Relaxed structures: Zr2Ru3In

One point defect at a time was put into Zr2Ru3In: Zr vacancy; In-on-Ru antisite (next to 4 In, 6 Ru and 4 Zr); C interstitial. The perfect cell has 24 atoms. Its lattice was held, and the atoms relaxed.

Zr2Ru3In (P4/mmm), relaxed in r2SCAN+D3(BJ)-ATM:
{"group": "P4/mmm", "cell": {"a": 3.249, "c": 9.606}, "sites": [["In", "1b", 0, 0, 0.5], ["Ru", "1c", 0.5, 0.5, 0], ["Ru", "2h", 0.5, 0.5, 0.331], ["Zr", "2g", 0, 0, 0.1718]]}

A neutral Zr vacancy in Zr2Ru3In (P4/mmm), 24-atom cell, relaxed in r2SCAN:
{"group": "I4mm", "cell": {"a": 6.513, "c": 19.259}, "sites": [["In", "2a", 0, 0, 0.2518], ["In", "2a", 0, 0, 0.753], ["In", "4b", 0, 0.5, 0.2505], ["Ru", "8c", 0.2478, 0.2478, 0.8358], ["Ru", "8c", 0.2481, 0.2481, 0.5002], ["Ru", "8c", 0.2489, 0.2489, 0.1654], ["Zr", "2a", 0, 0, 0.079], ["Zr", "2a", 0, 0, 0.4137], ["Zr", "2a", 0, 0, 0.5839], ["Zr", "4b", 0, 0.5, 0.085], ["Zr", "4b", 0, 0.5, 0.4139]]}

A neutral Zr vacancy in Zr2Ru3In (P4/mmm), 24-atom cell, relaxed in PBEsol:
{"group": "I4mm", "cell": {"a": 6.469, "c": 19.1}, "sites": [["In", "2a", 0, 0, 0.252], ["In", "2a", 0, 0, 0.7526], ["In", "4b", 0, 0.5, 0.2507], ["Ru", "8c", 0.2469, 0.2469, 0.8362], ["Ru", "8c", 0.2484, 0.2484, 0.4999], ["Ru", "8c", 0.2488, 0.2488, 0.1653], ["Zr", "2a", 0, 0, 0.0786], ["Zr", "2a", 0, 0, 0.4137], ["Zr", "2a", 0, 0, 0.5839], ["Zr", "4b", 0, 0.5, 0.0849], ["Zr", "4b", 0, 0.5, 0.4142]]}

A neutral Zr vacancy in Zr2Ru3In (P4/mmm), 24-atom cell, relaxed in r2SCAN+D3(BJ)-ATM:
{"group": "I4mm", "cell": {"a": 6.497, "c": 19.212}, "sites": [["In", "2a", 0, 0, 0.2519], ["In", "2a", 0, 0, 0.7529], ["In", "4b", 0, 0.5, 0.2506], ["Ru", "8c", 0.2474, 0.2474, 0.8358], ["Ru", "8c", 0.2483, 0.2483, 0.5001], ["Ru", "8c", 0.2489, 0.2489, 0.1655], ["Zr", "2a", 0, 0, 0.079], ["Zr", "2a", 0, 0, 0.4137], ["Zr", "2a", 0, 0, 0.5839], ["Zr", "4b", 0, 0.5, 0.085], ["Zr", "4b", 0, 0.5, 0.4139]]}

A neutral In-on-Ru antisite (next to 4 In, 6 Ru and 4 Zr) in Zr2Ru3In (P4/mmm), 24-atom cell, relaxed in r2SCAN:
{"group": "I4mm", "cell": {"a": 6.513, "c": 19.259}, "sites": [["In", "2a", 0, 0, 0.0754], ["In", "8c", 0.2384, 0.2384, 0.4973], ["Ru", "2a", 0, 0, 0.2487], ["Ru", "2a", 0, 0, 0.4104], ["Ru", "2a", 0, 0, 0.5862], ["Ru", "2a", 0, 0, 0.7506], ["Ru", "2a", 0, 0, 0.917], ["Ru", "4b", 0, 0.5, 0.0871], ["Ru", "4b", 0, 0.5, 0.2509], ["Ru", "4b", 0, 0.5, 0.4145], ["Zr", "8c", 0.2459, 0.2459, 0.6677], ["Zr", "8c", 0.2492, 0.2492, 0.8367]]}

A neutral In-on-Ru antisite (next to 4 In, 6 Ru and 4 Zr) in Zr2Ru3In (P4/mmm), 24-atom cell, relaxed in PBEsol:
{"group": "I4mm", "cell": {"a": 6.469, "c": 19.1}, "sites": [["In", "2a", 0, 0, 0.0759], ["In", "8c", 0.2388, 0.2388, 0.4974], ["Ru", "2a", 0, 0, 0.2486], ["Ru", "2a", 0, 0, 0.4101], ["Ru", "2a", 0, 0, 0.5863], ["Ru", "2a", 0, 0, 0.7506], ["Ru", "2a", 0, 0, 0.9166], ["Ru", "4b", 0, 0.5, 0.0872], ["Ru", "4b", 0, 0.5, 0.251], ["Ru", "4b", 0, 0.5, 0.4142], ["Zr", "8c", 0.2459, 0.2459, 0.6677], ["Zr", "8c", 0.2492, 0.2492, 0.8366]]}

A neutral In-on-Ru antisite (next to 4 In, 6 Ru and 4 Zr) in Zr2Ru3In (P4/mmm), 24-atom cell, relaxed in r2SCAN+D3(BJ)-ATM:
{"group": "I4mm", "cell": {"a": 6.497, "c": 19.212}, "sites": [["In", "2a", 0, 0, 0.0753], ["In", "8c", 0.2385, 0.2385, 0.4973], ["Ru", "2a", 0, 0, 0.2488], ["Ru", "2a", 0, 0, 0.4105], ["Ru", "2a", 0, 0, 0.5861], ["Ru", "2a", 0, 0, 0.7506], ["Ru", "2a", 0, 0, 0.917], ["Ru", "4b", 0, 0.5, 0.087], ["Ru", "4b", 0, 0.5, 0.2509], ["Ru", "4b", 0, 0.5, 0.4146], ["Zr", "8c", 0.246, 0.246, 0.6676], ["Zr", "8c", 0.2492, 0.2492, 0.8367]]}

A neutral C interstitial in Zr2Ru3In (P4/mmm), 24-atom cell, relaxed in r2SCAN:
{"group": "Immm", "cell": {"a": 6.513, "b": 6.513, "c": 19.259}, "sites": [["C", "2a", 0, 0, 0], ["In", "8m", 0.2491, 0, 0.2498], ["Ru", "4g", 0, 0.2822, 0], ["Ru", "4h", 0, 0.2462, 0.5], ["Ru", "8l", 0, 0.2515, 0.1655], ["Ru", "8l", 0, 0.2516, 0.3328], ["Zr", "8m", 0.2449, 0, 0.4114], ["Zr", "8m", 0.2459, 0.5, 0.4118]]}

A neutral C interstitial in Zr2Ru3In (P4/mmm), 24-atom cell, relaxed in PBEsol:
{"group": "Immm", "cell": {"a": 6.469, "b": 6.469, "c": 19.1}, "sites": [["C", "2a", 0, 0, 0], ["In", "8m", 0.2491, 0, 0.2496], ["Ru", "4g", 0, 0.2848, 0], ["Ru", "4h", 0, 0.2462, 0.5], ["Ru", "8l", 0, 0.2513, 0.3329], ["Ru", "8l", 0, 0.2517, 0.1653], ["Zr", "8m", 0.2446, 0, 0.4114], ["Zr", "8m", 0.2467, 0.5, 0.4123]]}

A neutral C interstitial in Zr2Ru3In (P4/mmm), 24-atom cell, relaxed in r2SCAN+D3(BJ)-ATM:
{"group": "Immm", "cell": {"a": 6.497, "b": 6.497, "c": 19.212}, "sites": [["C", "2a", 0, 0, 0], ["In", "8m", 0.2491, 0, 0.2498], ["Ru", "4g", 0, 0.2826, 0], ["Ru", "4h", 0, 0.2462, 0.5], ["Ru", "8l", 0, 0.2515, 0.3327], ["Ru", "8l", 0, 0.2515, 0.1656], ["Zr", "8m", 0.2449, 0, 0.4114], ["Zr", "8m", 0.246, 0.5, 0.4118]]}
